Relaxed structures: Pd3Au12In

In Pd3Au12In, one Pd atom in 6 (site 1 of 2) was replaced by Fe, Ni or Zn. All runs used one cell of 32 atoms, in which the atoms and the lattice relaxed.

Pd3Au12In (P4/mmm), relaxed in HSE06:
{"group": "P4/mmm", "cell": {"a": 4.089, "c": 16.483}, "sites": [["Au", "1c", 0.5, 0.5, 0], ["Au", "1d", 0.5, 0.5, 0.5], ["Au", "2h", 0.5, 0.5, 0.2455], ["Au", "4i", 0, 0.5, 0.1229], ["Au", "4i", 0, 0.5, 0.3694], ["In", "1b", 0, 0, 0.5], ["Pd", "1a", 0, 0, 0], ["Pd", "2g", 0, 0, 0.2464]]}

Fe substituting for Pd (site 1 of 2) in Pd3Au12In (P4/mmm), 1 in 6, spin-polarized, relaxed in r2SCAN:
{"group": "I4/mmm", "cell": {"a": 5.814, "c": 32.51}, "sites": [["Au", "4c", 0, 0.5, 0], ["Au", "4d", 0, 0.5, 0.25], ["Au", "8g", 0, 0.5, 0.1224], ["Au", "16m", 0.2477, 0.2477, 0.0608], ["Au", "16m", 0.2498, 0.2498, 0.3154], ["Fe", "2a", 0, 0, 0], ["In", "4e", 0, 0, 0.2498], ["Pd", "2b", 0, 0, 0.5], ["Pd", "4e", 0, 0, 0.1228], ["Pd", "4e", 0, 0, 0.3774]]}

Fe substituting for Pd (site 1 of 2) in Pd3Au12In (P4/mmm), 1 in 6, spin-polarized, relaxed in PBEsol:
{"group": "I4/mmm", "cell": {"a": 5.749, "c": 32.285}, "sites": [["Au", "4c", 0, 0.5, 0], ["Au", "4d", 0, 0.5, 0.25], ["Au", "8g", 0, 0.5, 0.1223], ["Au", "16m", 0.2477, 0.2477, 0.0606], ["Au", "16m", 0.2497, 0.2497, 0.3156], ["Fe", "2a", 0, 0, 0], ["In", "4e", 0, 0, 0.2498], ["Pd", "2b", 0, 0, 0.5], ["Pd", "4e", 0, 0, 0.1227], ["Pd", "4e", 0, 0, 0.3777]]}

Ni substituting for Pd (site 1 of 2) in Pd3Au12In (P4/mmm), 1 in 6, relaxed in r2SCAN:
{"group": "I4/mmm", "cell": {"a": 5.8, "c": 32.479}, "sites": [["Au", "4c", 0, 0.5, 0], ["Au", "4d", 0, 0.5, 0.25], ["Au", "8g", 0, 0.5, 0.1217], ["Au", "16m", 0.2464, 0.2464, 0.06], ["Au", "16m", 0.2494, 0.2494, 0.3159], ["In", "4e", 0, 0, 0.2498], ["Ni", "2a", 0, 0, 0], ["Pd", "2b", 0, 0, 0.5], ["Pd", "4e", 0, 0, 0.1228], ["Pd", "4e", 0, 0, 0.3784]]}

Ni substituting for Pd (site 1 of 2) in Pd3Au12In (P4/mmm), 1 in 6, relaxed in PBEsol:
{"group": "I4/mmm", "cell": {"a": 5.734, "c": 32.305}, "sites": [["Au", "4c", 0, 0.5, 0], ["Au", "4d", 0, 0.5, 0.25], ["Au", "8g", 0, 0.5, 0.1218], ["Au", "16m", 0.2469, 0.2469, 0.0601], ["Au", "16m", 0.2495, 0.2495, 0.3159], ["In", "4e", 0, 0, 0.2498], ["Ni", "2a", 0, 0, 0], ["Pd", "2b", 0, 0, 0.5], ["Pd", "4e", 0, 0, 0.1226], ["Pd", "4e", 0, 0, 0.3784]]}

Zn substituting for Pd (site 1 of 2) in Pd3Au12In (P4/mmm), 1 in 6, relaxed in r2SCAN:
{"group": "I4/mmm", "cell": {"a": 5.814, "c": 32.52}, "sites": [["Au", "4c", 0, 0.5, 0], ["Au", "4d", 0, 0.5, 0.25], ["Au", "8g", 0, 0.5, 0.1224], ["Au", "16m", 0.248, 0.248, 0.0608], ["Au", "16m", 0.2495, 0.2495, 0.3155], ["In", "4e", 0, 0, 0.2497], ["Pd", "2b", 0, 0, 0.5], ["Pd", "4e", 0, 0, 0.1228], ["Pd", "4e", 0, 0, 0.3778], ["Zn", "2a", 0, 0, 0]]}

Zn substituting for Pd (site 1 of 2) in Pd3Au12In (P4/mmm), 1 in 6, relaxed in PBEsol:
{"group": "I4/mmm", "cell": {"a": 5.754, "c": 32.289}, "sites": [["Au", "4c", 0, 0.5, 0], ["Au", "4d", 0, 0.5, 0.25], ["Au", "8g", 0, 0.5, 0.1224], ["Au", "16m", 0.2483, 0.2483, 0.0609], ["Au", "16m", 0.2496, 0.2496, 0.3155], ["In", "4e", 0, 0, 0.2497], ["Pd", "2b", 0, 0, 0.5], ["Pd", "4e", 0, 0, 0.1226], ["Pd", "4e", 0, 0, 0.3778], ["Zn", "2a", 0, 0, 0]]}

Zn substituting for Pd (site 1 of 2) in Pd3Au12In (P4/mmm), 1 in 6, relaxed in HSE06:
{"group": "I4/mmm", "cell": {"a": 5.812, "c": 32.627}, "sites": [["Au", "4c", 0, 0.5, 0], ["Au", "4d", 0, 0.5, 0.25], ["Au", "8g", 0, 0.5, 0.1226], ["Au", "16m", 0.2484, 0.2484, 0.061], ["Au", "16m", 0.2496, 0.2496, 0.3153], ["In", "4e", 0, 0, 0.2497], ["Pd", "2b", 0, 0, 0.5], ["Pd", "4e", 0, 0, 0.1228], ["Pd", "4e", 0, 0, 0.3776], ["Zn", "2a", 0, 0, 0]]}
